KNaLiVSe4 (I-4)

This crystal was modelled from KNa2VSe4 (I-42m) by replacing 50% of the Na by Li in an ordered pattern.

r2SCAN: meta-GGA DFT (our DFT code), gave the structure
HSE06: hybrid DFT (VASP), relaxed for itself
PBEsol: plane-wave DFT (our DFT code), relaxed for itself

Computing times, on virtual CPUs of a shared AMD EPYC server
Method | k-points | One run
r2SCAN (our DFT code) | 5×5×5 | 51 s on 1 CPU
PBEsol (our DFT code) | 5×5×5 | 32 s on 1 CPU
r2SCAN+D3(BJ) (our DFT code) | 5×5×5 | 30 s on 1 CPU
r2SCAN-L (VASP) | 5×5×5 | not given
DD-r2SCANH (our DFT code) | 3×3×3 | 98 s on 1 CPU
HSE06 (VASP) | 3×3×3 | not given
One run is the wall time to compute the 8-atom cell from scratch, at fixed geometry with those k-points, plus any analysis of its bands, orbitals and charges, which differs between methods. One run of DD-r2SCANH (our DFT code) leaves out the run for its permittivity. Semilocal runs correct the energies, forces and stresses of HSE06 (VASP) for a coarse k-mesh, and a single run's time leaves them out.

The HSE06 k-mesh is coarse, which can put its gap about 0.05 eV off.

The crystal is tetragonal (I-4). Its primitive cell in extended XYZ format, in Å:
8
Lattice="-3.5816 3.5816 4.2836 3.5816 -3.5816 4.2836 3.5816 3.5816 -4.2836" pbc="T T T"
Li 0 3.582 2.142
Na 3.582 0 2.142
K 0 0 0
V 0 0 4.284
Se 1.211 1.446 2.997
Se 1.446 -1.211 5.57
Se 2.371 2.136 -1.286
Se 2.136 4.792 1.286

Band gap (eV): r2SCAN gives 1.21, HSE06 gives 1.99, PBEsol gives 0.89
Formation energy (eV/atom): r2SCAN gives −1.137, HSE06 gives −1.074, PBEsol gives −0.913
Volume per atom (Å³): r2SCAN gives 27.47, HSE06 gives 27.74, PBEsol gives 26.59
Bulk modulus (GPa): PBEsol gives 22
Harmonic-mean electron mass (m_e): r2SCAN gives 1.289, HSE06 gives 1.348, PBEsol gives 1.095
Harmonic-mean hole mass (m_e): r2SCAN gives 0.95, HSE06 gives 0.94, PBEsol gives 2.03

In r2SCAN the gap is direct; the valence edge is mainly Se p; the conduction edge is mainly V d. In VASP, PBEsol gives a harmonic-mean hole mass of 0.83 m_e (while in our DFT code it gives 2.03 m_e).

At 0 K, r2SCAN finds no imaginary vibration at the zone centre, though PBEsol in the program VASP finds almost no stiffness against one strain.